Crystal record: K2InGaSb2 (Cm)

K2InGaSb2 was modelled from KInSb (C2/m) by making a 1 + 1 superlattice of In and Al (100) planes (on the ordered crystal's own axes), then replacing Al by Ga.

Our DFT code relaxed the cell in HSE06, with our DFT code's soft PAW datasets, plane waves to 420 eV, Gaussian smearing of 0.02 eV. A copy was also relaxed with r2SCAN (our DFT code) and the machine-learned potential PET-MAD-S 1.6.

Computing times, on virtual CPUs of a shared AMD EPYC server
Method | k-points | One run
HSE06 (our DFT code) | 6×6×3 | 1.9 min on 2 CPUs
r2SCAN (our DFT code) | 6×6×3 | 68 s on 1 CPU
LAK (VASP) | 6×6×3 | not given
TPSSh (VASP) | 4×4×2 | not given
PET-MAD-S 1.6 | n/a | under 1 s on 1 CPU
One run is the wall time to compute the 6-atom cell from scratch, at fixed geometry with those k-points, plus any analysis of its bands, orbitals and charges, which differs between methods. Semilocal runs correct the energies, forces and stresses of TPSSh (VASP) for a coarse k-mesh, and a single run's time leaves them out.

Spin-orbit coupling is left out of the properties listed below, though the crystal holds Sb.

Property | Method and value
Band gap (eV) | HSE06 gives 0.36, r2SCAN gives 0.20
Formation energy (eV/atom) | HSE06 gives −0.409, r2SCAN gives −0.462, PET-MAD-S 1.6 gives −0.481
Volume per atom (Å³) | HSE06 gives 34.69, r2SCAN gives 34.46, PET-MAD-S 1.6 gives 34.44
Bulk modulus (GPa) | HSE06 gives 23, r2SCAN gives 23, PET-MAD-S 1.6 gives 20

Local-orbital LDA in the program CP2K disagrees on the volume per atom, giving 31.92 Å³. mBEEF in the program VASP has no result, as its relaxation didn't settle in 14 steps.

At 0 K, PBEsol in the program VASP finds no imaginary vibration at the zone centre.

The crystal is monoclinic (Cm). Its primitive cell in extended XYZ format, in Å:
6
Lattice="-4.5589 0 0 -2.2795 1.0011 -5.6142 0 -8.1201 -0.0637" pbc="T T T"
K -2.279 -4.703 -4.244
K -4.559 -2.373 -1.358
Ga -2.279 -7.55 -1.418
In -4.559 0.448 -4.426
Sb -2.279 -1.122 -3.583
Sb -4.559 -6.056 -2.004